Computed properties of BaK2SnSe4 (I-42m)

This crystal was built from BaAg2SnSe4 (I222) by replacing Ag by K.

How was it computed?
PBEsol: plane-wave DFT (VASP), gave the structure
PET-OMat-S: machine-learned potential, relaxed for itself

Computing times, on virtual CPUs of a shared server
Method | k-points | One run
PBEsol (VASP) | 7×7×7 | 2.6 min on 6 CPUs
PET-OMat-S | n/a | under 1 s on 1 CPU
One run is the wall time to compute the 8-atom cell from scratch, at fixed geometry with those k-points, plus any analysis of its bands, orbitals and charges, which differs between methods.

The cell's proportions changed by 25% as it relaxed. A machine-learned potential finds that this structure, once disturbed, distorts and gains at least 57 meV per atom.

Where are the atoms?
data_BaK2SnSe4
_symmetry_space_group_name_H-M 'I-42m'
_symmetry_Int_Tables_number 121
_cell_length_a 8.386
_cell_length_b 8.386
_cell_length_c 7.95
_cell_angle_alpha 90
_cell_angle_beta 90
_cell_angle_gamma 90
loop_
_atom_site_label
_atom_site_fract_x
_atom_site_fract_y
_atom_site_fract_z
Se1 0.1754 0.1754 0.3158
K1 0 0.5 0.25
Sn1 0 0 0.5
Ba1 0 0 0

K has 4 Se at 3.14 Å; Ba has 4 Se at 3.26 Å; Sn has 4 Se at 2.54 Å.

What is known of its stability?
At 0 K, PET-OMat-S finds it unstable, with imaginary vibration at the zone centre (down to 29i cm⁻¹).

What does the calculation predict?
Property | PBEsol | PET-OMat-S
Band gap (eV) | 1.83 | n/a
Formation energy (eV/atom) | −1.083 | −1.121
Volume per atom (Å³) | 34.94 | 37.31

In PBEsol the gap is nearly direct; the valence edge is mainly Se p; the conduction edge is mainly Se p, Se s and Sn s.